VAg5 (P2/m)

VAg5 was derived from VPt5 (Cmmm) by replacing Pt by Ag.

Method
We optimised the atoms and lattice with plane-wave r2SCAN in VASP, keeping the symmetry. For comparison we relaxed it with PBEsol (VASP) and the machine-learned potential SevenNet-0.

Computing times, on virtual CPUs of a shared Intel Xeon server
Method | k-points | One run
r2SCAN (VASP) | 5×5×5 | not given
PBEsol (VASP) | 5×5×5 | not given
SevenNet-0 | n/a | under 1 s on 1 CPU
PBEsol+DMFT (w2dynamics) | 8×8×8 | 6.9 min on 8 CPUs
One run is the wall time to compute the 12-atom cell from scratch, at fixed geometry with those k-points, plus any analysis of its bands, orbitals and charges, which differs between methods. DMFT's k-points and times are for primitive cells, which can have fewer atoms, and one run covers its bands and all the iterations of its loop.

To within 0.02 Å, the relaxed crystal has the higher symmetry Cmmm. In a test of crystals so near a higher symmetry, about one in twenty had stopped over 1 meV per atom short of its minimum. The density of states is a broadened average over interpolated bands, and can be 20% or more from the value at the Fermi level itself. Bulk VAg5 was computed with one antiparallel order, which can lower its symmetry. At its relaxed geometry under PBEsol, the parallel order ends about 100 meV per magnetic atom higher, and no other order was tried. The k-mesh alone can make changes of about 3% in the density of states, so its trend here is hardly resolved.

Structure
The crystal is monoclinic (P2/m). Its 12-atom cell in POSCAR format:
VAg5
1.0
-4.1581 0.0001 -4.0679
-4.1581 0.0001 4.0679
-2.0792 6.1031 0
V Ag
2 10
Direct
0 0 0
0.5 0.5 0
0.5 0 0
0.8323 0.8323 0.6691
0.6677 0.6677 0.3308
0.6679 0.1678 0.3319
0.3321 0.8322 0.6681
0 0.5 0
0.3323 0.3323 0.6692
0.1677 0.1677 0.3309
0.1678 0.6679 0.3319
0.8322 0.3321 0.6681

Stability
At 0 K, SevenNet-0 finds no imaginary vibration at the zone centre. In r2SCAN it is unstable against its elements.

Properties
Property | Method and value
Formation energy (eV/atom) | r2SCAN gives 0.154, PBEsol gives 0.216, SevenNet-0 gives 0.196
Volume per atom (Å³) | r2SCAN gives 17.21, PBEsol gives 16.49, SevenNet-0 gives 17.42
Bulk modulus (GPa) | SevenNet-0 gives 98
Density of states within 0.4 eV of E_F (states/eV per atom) | r2SCAN gives 0.46, PBEsol gives 0.63

It has no band gap in r2SCAN. Dynamical mean-field theory (PBEsol+DMFT in w2dynamics; U = 4.9 eV and J = 0.64 eV on V d) describes the paramagnet at 600 K. Such results depend on U and J. The paramagnet is a metal whose carriers scatter strongly off the large moments of V, so no mass enhancement is given. It has unscreened d moments of up to 3.5 μB.